Orthorhombic Lu4AsTe3 from first principles

Lu4AsTe3 was modelled from Sc4AsTe3 (Cmmm) by replacing Sc by Lu.

Method
We optimised the atoms and lattice with plane-wave r2SCAN in VASP, keeping the symmetry. For comparison we relaxed it with PBEsol (VASP) and the machine-learned potential PET-OMAD-S.

Computing times, on virtual CPUs of a shared AMD EPYC server
Method | k-points | One run
r2SCAN (VASP) | 5×5×9 | not given
r2SCAN (GPAW) | 5×5×9 | 7.4 min on 8 CPUs
PBEsol (VASP) | 5×5×9 | not given
OFR2 (VASP) | 5×5×9 | not given
r2SCAN+rVV10 (VASP) | 5×5×9 | not given
HSE06 (VASP) | 4×4×8 | not given
PET-OMAD-S | n/a | under 1 s on 1 CPU
One run is the wall time to compute the 8-atom cell from scratch, at fixed geometry with those k-points, plus any analysis of its bands, orbitals and charges, which differs between methods. HSE06 (VASP) takes its exact exchange from every second k-point along each axis.

The density of states is a broadened average over interpolated bands, and can be 20% or more from the value at the Fermi level itself.

Properties
Property | r2SCAN | PBEsol | PET-OMAD-S
Formation energy (eV/atom) | −1.426 | −1.250 | −1.147
Volume per atom (Å³) | 26.47 | 25.50 | 26.09
Bulk modulus (GPa) | n/a | n/a | 57
Density of states at E_F (states/eV per atom) | 0.36 | 0.37 | n/a

It has no band gap in r2SCAN, and the states at the Fermi level are mainly Lu d. It has none in HSE06 either.

Stability
At 0 K, PET-OMAD-S finds a vibration that is very soft or unstable.

Structure
data_Lu4AsTe3
_symmetry_space_group_name_H-M 'Cmmm'
_symmetry_Int_Tables_number 65
_cell_length_a 8.509
_cell_length_b 11.943
_cell_length_c 4.167
_cell_angle_alpha 90
_cell_angle_beta 90
_cell_angle_gamma 90
loop_
_atom_site_label
_atom_site_fract_x
_atom_site_fract_y
_atom_site_fract_z
Lu1 0.2813 0 0
Lu2 0 0.27 0.5
As1 0 0.5 0.5
Te1 0 0 0.5
Te2 0.25 0.25 0